Relaxed structures: FeSe2

In FeSe2, every Se atom was replaced by S or Te. Each began in the structure of FeSe2, and the atoms and the lattice relaxed within its symmetry.

FeSe2 (Pnnm), relaxed in AM05 (VASP) (doubtful):
{"group": "Pnnm", "cell": {"a": 4.719, "b": 5.684, "c": 3.544}, "sites": [["Fe", "2a", 0, 0, 0], ["Se", "4g", 0.2186, 0.3668, 0]]}

FeSe2 (Pnnm), relaxed in PBEsol (SIESTA) (doubtful):
{"group": "Pnnm", "cell": {"a": 4.829, "b": 5.76, "c": 3.563}, "sites": [["Fe", "2a", 0, 0, 0], ["Se", "4g", 0.2205, 0.3653, 0]]}

FeS2 (Pnnm), relaxed in PBE (GPAW):
{"group": "Pnnm", "cell": {"a": 4.45, "b": 5.425, "c": 3.399}, "sites": [["Fe", "2a", 0, 0, 0], ["S", "4g", 0.2056, 0.3756, 0]]}

FeTe2 (Pnnm), relaxed in PBE (GPAW):
{"group": "Pnnm", "cell": {"a": 5.245, "b": 6.247, "c": 3.89}, "sites": [["Fe", "2a", 0, 0, 0], ["Te", "4g", 0.2273, 0.3616, 0]]}

FeTe2 (Pnnm), relaxed in AM05 (VASP):
{"group": "Pnnm", "cell": {"a": 5.163, "b": 6.15, "c": 3.831}, "sites": [["Fe", "2a", 0, 0, 0], ["Te", "4g", 0.2285, 0.3605, 0]]}

FeTe2 (Pnnm), relaxed in PBEsol (SIESTA):
{"group": "Pnnm", "cell": {"a": 5.271, "b": 6.215, "c": 3.845}, "sites": [["Fe", "2a", 0, 0, 0], ["Te", "4g", 0.2281, 0.36, 0]]}

FeS2 (Pnnm), held on the lattice of FeSe2, relaxed in PBE (GPAW) (doubtful):
{"group": "Pnnm", "cell": {"a": 4.809, "b": 5.788, "c": 3.606}, "sites": [["Fe", "2a", 0, 0, 0], ["S", "4g", 0.216, 0.3737, 0]]}

FeS2 (Pnnm), held on the lattice of FeSe2, relaxed in PBEsol (SIESTA) (doubtful):
{"group": "Pnnm", "cell": {"a": 4.829, "b": 5.76, "c": 3.563}, "sites": [["Fe", "2a", 0, 0, 0], ["S", "4g", 0.2222, 0.3703, 0]]}
